Computed properties of HfTiVSe6 (Cm)

The starting structure is that of HfSe2 (P-3m1), with 1/3 of the Hf replaced by V and 1/3 of the Hf replaced by Ti in one ordered arrangement.

We optimised the atoms and lattice with plane-wave r2SCAN+D3(BJ) in VASP, keeping the symmetry. For comparison we relaxed it with rev-vdW-DF2 (VASP) and BEEF-vdW (VASP).

Computing times, on virtual CPUs of a shared Intel Xeon server
Method | k-points | One run
r2SCAN+D3(BJ) (VASP) | 8×8×4 | not given
r2SCAN+D3(BJ) (GPAW) | 8×8×4 | 15 min on 8 CPUs
rev-vdW-DF2 (VASP) | 8×8×4 | not given
BEEF-vdW (VASP) | 8×8×4 | not given
HSE06+D3(BJ) (VASP) | 5×5×2 | not given
PBEsol+DMFT (w2dynamics) | 10×10×4 | not given
One run is the wall time to compute the 9-atom cell from scratch, at fixed geometry with those k-points, plus any analysis of its bands, orbitals and charges, which differs between methods. DMFT's k-points and times are for primitive cells, which can have fewer atoms, and one run covers its bands and all the iterations of its loop.

r2SCAN+D3(BJ) tends to overstate a metal's moments. BEEF-vdW is a GGA with nonlocal correlation for dispersion forces, fitted with surface chemistry in mind. The density of states is a broadened average over interpolated bands, and can be 20% or more from the value at the Fermi level itself. The spins were started parallel, and another order may lie lower.

The crystal is monoclinic (Cm). Its primitive cell in extended XYZ format, in Å:
9
Lattice="-3.5716 0 0 1.7858 6.8302 -0.0155 0 -2.6652 -8.2725" pbc="T T T"
Ti 0 2.811 -5.595
V -1.786 4.154 -8.238
Se 0 2.372 -8.066
Se -1.786 1.784 -0.147
Se 0 -0.526 -2.486
Se 0 3.277 -3.04
Se -1.786 0.981 -5.369
Se -1.786 4.608 -5.763
Hf -1.786 1.365 -2.736

Property | r2SCAN+D3(BJ) | rev-vdW-DF2 | BEEF-vdW
Formation energy (eV/atom) | −1.202 | −1.032 | −0.994
Spin moment per atom (μB) | 0.14 | 0.13 | 0.14
Volume per atom (Å³) | 22.44 | 22.09 | 24.71
Density of states at E_F (states/eV per atom) | 0.39 | 0.53 | 0.49

It has no band gap in r2SCAN+D3(BJ), and the states at the Fermi level are mainly V d and Se p. Dynamical mean-field theory (PBEsol+DMFT in w2dynamics; U = 3.7 eV and J = 0.57 eV on Ti d; U = 4.9 eV and J = 0.64 eV on V d; a static U of 3 eV on Se p) describes the paramagnet at 600 K. Such results depend on U and J, and some true Mott insulators stay metals. The paramagnet is a metal whose quasiparticles are damped, so its mass enhancement is rough. It has a mass enhancement of 1.9 and unscreened d moments of up to 1.2 μB.